Relaxed structures: Nb3AlC2

In Nb3AlC2, every Nb atom was replaced by Ti, Zr or Ta. Each began in the structure of Nb3AlC2, and the atoms and the lattice relaxed within its symmetry.

Zr3AlC2 (P63/mmc), relaxed in PBE (VASP):
{"group": "P6_3/mmc", "cell": {"a": 3.338, "c": 19.946}, "sites": [["Al", "2b", 0, 0, 0.25], ["C", "4f", "1/3", "2/3", 0.0709], ["Zr", "2a", 0, 0, 0], ["Zr", "4f", "1/3", "2/3", 0.6302]]}

Ta3AlC2 (P63/mmc), relaxed in PBE (VASP):
{"group": "P6_3/mmc", "cell": {"a": 3.101, "c": 19.281}, "sites": [["Al", "2b", 0, 0, 0.25], ["C", "4f", "1/3", "2/3", 0.0684], ["Ta", "2a", 0, 0, 0], ["Ta", "4f", "1/3", "2/3", 0.634]]}

Zr3AlC2 (P63/mmc), held on the lattice of Nb3AlC2, relaxed in PBE (VASP):
{"group": "P6_3/mmc", "cell": {"a": 3.123, "c": 19.191}, "sites": [["Al", "2b", 0, 0, 0.25], ["C", "4f", "1/3", "2/3", 0.0721], ["Zr", "2a", 0, 0, 0], ["Zr", "4f", "1/3", "2/3", 0.6352]]}
